Relaxed structures: Ba4CaZn

The outermost plane of Ba on both faces of a (101) film of Ba4CaZn was replaced by Sr, La or Eu. The film has 12 atoms in its cell. They relaxed, at the in-plane lattice that an earlier step gave it.

A (101) film of Ba4CaZn, about 8 Å thick (on the ordered crystal's own axes), relaxed in PBEsol (VASP):
12
Lattice="16.9158 0 0 0 4.1068 0 0 0 20.0855" pbc="T T F"
Ba 1.497 2.053 5.892
Ba 9.956 0 7.575
Ca 15.212 0 7.98
Ba 5.299 0 8.314
Zn 7.953 2.053 9.222
Ba 1.434 2.053 9.745
Ba 12.473 2.053 10.34
Zn 5.954 2.053 10.863
Ba 8.608 0 11.772
Ca 15.611 0 12.106
Ba 3.951 0 12.511
Ba 12.41 2.053 14.193

A (101) film of Ba4CaZn, about 8 Å thick (on the ordered crystal's own axes), with Sr for the outermost Ba, relaxed in PBEsol (VASP) (doubtful):
12
Lattice="16.9158 0 0 0 4.1068 0 0 0 20.955" pbc="T T F"
Sr 1.69 2.053 6.63
Ba 9.75 0 7.807
Ca 15.47 0 8.488
Ba 5.253 0 8.86
Zn 7.898 2.053 9.579
Ba 1.495 2.053 10.473
Ba 12.412 2.053 10.482
Zn 6.009 2.053 11.376
Ba 8.654 0 12.095
Ca 15.353 0 12.467
Ba 4.157 0 13.148
Sr 12.217 2.053 14.325

A (101) film of Ba4CaZn, about 8 Å thick (on the ordered crystal's own axes), with La for the outermost Ba, relaxed in PBEsol (VASP):
12
Lattice="16.9158 0 0 0 4.1068 0 0 0 20.955" pbc="T T F"
Ba 9.02 0 6.747
La 2.375 2.053 7.885
Ca 16.384 0 8.821
Ba 5.567 0 9.067
Zn 8.333 2.053 9.233
Ba 11.784 2.053 9.518
Ba 2.123 2.053 11.437
Zn 5.574 2.053 11.722
Ba 8.34 0 11.888
Ca 14.438 0 12.134
La 11.532 2.053 13.07
Ba 4.887 0 14.208
